Relaxed structures: ZnS

Shear strain was applied to ZnS between [1-100] and [11-20]. The strain is the decrease of the right angle between them, in hundredths of a radian. Only the atoms relaxed in the strained cells.

ZnS (P3m1), +2.25% shear strain between [1-100] and [11-20], relaxed in PBE (VASP):
20
Lattice="3.3556 1.9624 0 -3.3123 1.8873 0 0 0 31.4574" pbc="T T T"
Zn 0.045 3.836 0.002
S 0.044 3.807 2.364
Zn -1.089 1.888 3.151
S -1.09 1.887 5.509
Zn 1.133 1.931 6.295
S 1.133 1.919 8.653
Zn 0.043 3.849 9.44
S 0.044 3.838 11.798
Zn -1.089 1.918 12.584
S -1.091 1.907 14.941
Zn 1.132 1.95 15.727
S 1.132 1.932 18.085
Zn -0.001 0.012 18.872
S 0.001 0 21.229
Zn -1.088 1.93 22.015
S -1.09 1.925 24.373
Zn 1.132 1.968 25.164
S 1.133 1.976 27.525
Zn -1.09 1.931 28.312
S -1.089 1.918 30.669

ZnS (P3m1), +4.5% shear strain between [1-100] and [11-20], relaxed in PBE (VASP):
20
Lattice="3.3773 1.9999 0 -3.2906 1.8498 0 0 0 31.4574" pbc="T T T"
Zn 0.092 3.814 0.003
S 0.093 3.752 2.363
Zn -1.063 1.84 3.152
S -1.068 1.832 5.508
Zn 1.153 1.919 6.296
S 1.154 1.904 8.653
Zn 0.085 3.84 9.441
S 0.087 3.82 11.797
Zn -1.068 1.906 12.584
S -1.071 1.886 14.941
Zn 1.15 1.971 15.728
S 1.152 1.949 18.085
Zn -0.004 0.034 18.872
S 0.003 0.019 21.229
Zn -1.065 1.956 22.015
S -1.07 1.937 24.372
Zn 1.15 2.021 25.165
S 1.153 2.04 27.525
Zn -1.068 1.95 28.313
S -1.065 1.905 30.668

ZnS (P3m1), +6.75% shear strain between [1-100] and [11-20], relaxed in PBE (VASP):
20
Lattice="3.3989 2.0374 0 -3.269 1.8123 0 0 0 31.4574" pbc="T T T"
Zn 0.127 3.793 0.002
S 0.139 3.689 2.361
Zn -1.038 1.781 3.15
S -1.043 1.763 5.507
Zn 1.179 1.891 6.294
S 1.179 1.872 8.651
Zn 0.131 3.813 9.44
S 0.133 3.793 11.796
Zn -1.044 1.884 12.584
S -1.045 1.866 14.94
Zn 1.176 1.994 15.728
S 1.177 1.978 18.085
Zn 0.001 0.069 18.873
S -0.002 0.05 21.23
Zn -1.049 1.991 22.017
S -1.05 1.972 24.374
Zn 1.171 2.099 25.167
S 1.168 2.108 27.527
Zn -1.054 1.972 28.314
S -1.05 1.892 30.669
